RuPdGe4 (R-3m)

This crystal was modelled from RuCoSi4 (R-3m; itself made from CoSi2 by substitution) by replacing Si by Ge, then replacing Co by Pd.

We optimised the atoms and lattice with plane-wave PBE in Quantum ESPRESSO, keeping the symmetry. For comparison we relaxed it with the machine-learned potential MACE-MPA-0.

Computing times, on virtual CPUs of a shared server
Method | k-points | One run
PBE (Quantum ESPRESSO) | 10×10×10 | 1.8 min on 6 CPUs
MACE-MPA-0 | n/a | under 1 s on 1 CPU
One run is the wall time to compute the 6-atom cell from scratch, at fixed geometry with those k-points, plus any analysis of its bands, orbitals and charges, which differs between methods.

The density of states is a broadened average over interpolated bands, and can be 20% or more from the value at the Fermi level itself.

{"space_group": "R-3m (No. 166, hexagonal axes)", "abc_angstrom": [4.251, 4.251, 20.649], "angles": [90, 90, 120], "sites": [["Ge", "6c", 0, 0, 0.1231], ["Ge", "6c", 0, 0, 0.3709], ["Pd", "3b", 0, 0, 0.5], ["Ru", "3a", 0, 0, 0]]}

Property | Method and value
Formation energy (eV/atom) | PBE gives −0.140, MACE-MPA-0 gives −0.146
Volume per atom (Å³) | PBE gives 17.96, MACE-MPA-0 gives 17.88
Bulk modulus (GPa) | MACE-MPA-0 gives 113
Density of states at E_F (states/eV per atom) | PBE gives 0.52

It has no band gap in PBE, and the states at the Fermi level are mainly Ge p and Ru d.

At 0 K, MACE-MPA-0 finds no imaginary vibration in a supercell of 24 atoms.